Relaxed structures: Sn

In pure Sn, a fraction x of the Sn atoms was replaced by Si. Every composition used one cell of 8 atoms, and the atoms and the lattice relaxed.

Sn7Si (P-43m), relaxed in PBEsol (VASP):
{"group": "P-43m", "cell": {"a": 6.4}, "sites": [["Si", "1b", 0.5, 0.5, 0.5], ["Sn", "3d", 0, 0, 0.5], ["Sn", "4e", 0.2612, 0.2612, 0.2612]]}
